Relaxed structures: Ti2Pt2GaSb

In Ti2Pt2GaSb, every Ga atom was replaced by Al, In or Tl. Each began in the structure of Ti2Pt2GaSb, and the atoms and the lattice relaxed within its symmetry.

Ti2Pt2GaSb (I-42d), relaxed in PBEsol (our DFT code):
{"group": "I-42d", "cell": {"a": 6.056, "c": 12.081}, "sites": [["Ga", "4a", 0, 0, 0], ["Pt", "8d", 0.2411, 0.75, 0.125], ["Sb", "4b", 0, 0, 0.5], ["Ti", "8c", 0, 0, 0.2444]]}

Ti2Pt2GaSb (I-42d), relaxed in LDA (SIESTA):
{"group": "I-42d", "cell": {"a": 6.028, "c": 12.019}, "sites": [["Ga", "4a", 0, 0, 0], ["Pt", "8d", 0.2387, 0.75, 0.125], ["Sb", "4b", 0, 0, 0.5], ["Ti", "8c", 0, 0, 0.2445]]}

Ti2Pt2AlSb (I-42d), relaxed in LDA (SIESTA):
{"group": "I-42d", "cell": {"a": 6.033, "c": 12.047}, "sites": [["Al", "4a", 0, 0, 0], ["Pt", "8d", 0.2339, 0.75, 0.125], ["Sb", "4b", 0, 0, 0.5], ["Ti", "8c", 0, 0, 0.2454]]}

Ti2Pt2InSb (I-42d), relaxed in LDA (SIESTA):
{"group": "I-42d", "cell": {"a": 6.122, "c": 12.285}, "sites": [["In", "4a", 0, 0, 0], ["Pt", "8d", 0.2458, 0.75, 0.625], ["Sb", "4b", 0, 0, 0.5], ["Ti", "8c", 0, 0, 0.2453]]}

Ti2Pt2TlSb (I-42d), relaxed in PBEsol (our DFT code):
{"group": "I-42d", "cell": {"a": 6.18, "c": 12.388}, "sites": [["Pt", "8d", 0.2359, 0.75, 0.625], ["Sb", "4b", 0, 0, 0.5], ["Ti", "8c", 0, 0, 0.2453], ["Tl", "4a", 0, 0, 0]]}

Ti2Pt2TlSb (I-42d), relaxed in LDA (SIESTA):
{"group": "I-42d", "cell": {"a": 6.152, "c": 12.333}, "sites": [["Pt", "8d", 0.2376, 0.75, 0.625], ["Sb", "4b", 0, 0, 0.5], ["Ti", "8c", 0, 0, 0.2453], ["Tl", "4a", 0, 0, 0]]}
